C8H24Cl2AuN4O8 (P-1)

C8H24Cl2AuN4O8 was built from C8H24Cl2CuN4O8 (P-1) by replacing Cu by Au.

r2SCAN+D3(BJ): meta-GGA DFT (our DFT code), gave the structure

Computing times, on virtual CPUs of a shared AMD EPYC server
Method | k-points | One run
r2SCAN+D3(BJ) (our DFT code) | 5×5×5 | 3.5 min on 2 CPUs
r2SCAN+D3(BJ) (VASP) | 5×5×5 | not given
r2SCAN+rVV10 (our DFT code) | 5×5×5 | 1.8 min on 2 CPUs
TM (VASP) | 5×5×5 | not given
HSE06+D3(BJ) (our DFT code) | 5×5×5 | 2.7 min on 12 CPUs
One run is the wall time to compute the 47-atom cell from scratch, at fixed geometry with those k-points, plus any analysis of its bands, orbitals and charges, which differs between methods.

The formation energy's elemental references include diamond-cubic C. The density of states is a broadened average over interpolated bands, and can be 20% or more from the value at the Fermi level itself.

data_C8H24Cl2AuN4O8
_symmetry_space_group_name_H-M 'P-1'
_symmetry_Int_Tables_number 2
_cell_length_a 7.734
_cell_length_b 7.983
_cell_length_c 8.333
_cell_angle_alpha 117.44
_cell_angle_beta 93.03
_cell_angle_gamma 108.3
loop_
_atom_site_label
_atom_site_fract_x
_atom_site_fract_y
_atom_site_fract_z
H1 0.2896 0.2178 0.9276
H2 0.3204 0.0148 0.9074
H3 0.1064 0.0633 0.6458
H4 0.7262 0.0494 0.3942
H5 0.064 0.6626 0.63
H6 0.0431 0.3201 0.553
H7 0.1869 0.4919 0.2854
H8 0.3857 0.4248 0.2762
H9 0.3271 0.5446 0.4933
H10 0.3253 0.2377 0.5196
H11 0.3784 0.1427 0.2962
H12 0.8186 0.0101 0.6699
C1 0.8427 0.0359 0.3273
C2 0.0061 0.7549 0.5983
C3 0.2699 0.4369 0.3437
C4 0.2659 0.1463 0.3691
N1 0.2243 0.0649 0.8762
N2 0.1527 0.2354 0.3125
O1 0.9 0.3541 0.063
O2 0.7213 0.5619 0.1454
O3 0.3794 0.7435 0.1469
O4 0.6065 0.2419 0.1302
Cl1 0.7133 0.354 0.0462
Au1 0 0 0

Property | r2SCAN+D3(BJ)
Formation energy (eV/atom) | −0.189
Volume per atom (Å³) | 8.97
Density of states within 0.4 eV of E_F (states/eV per atom) | 0.06

It has no band gap in r2SCAN+D3(BJ), and the states at the Fermi level are mainly N p and Au d. It has none in HSE06+D3(BJ) either.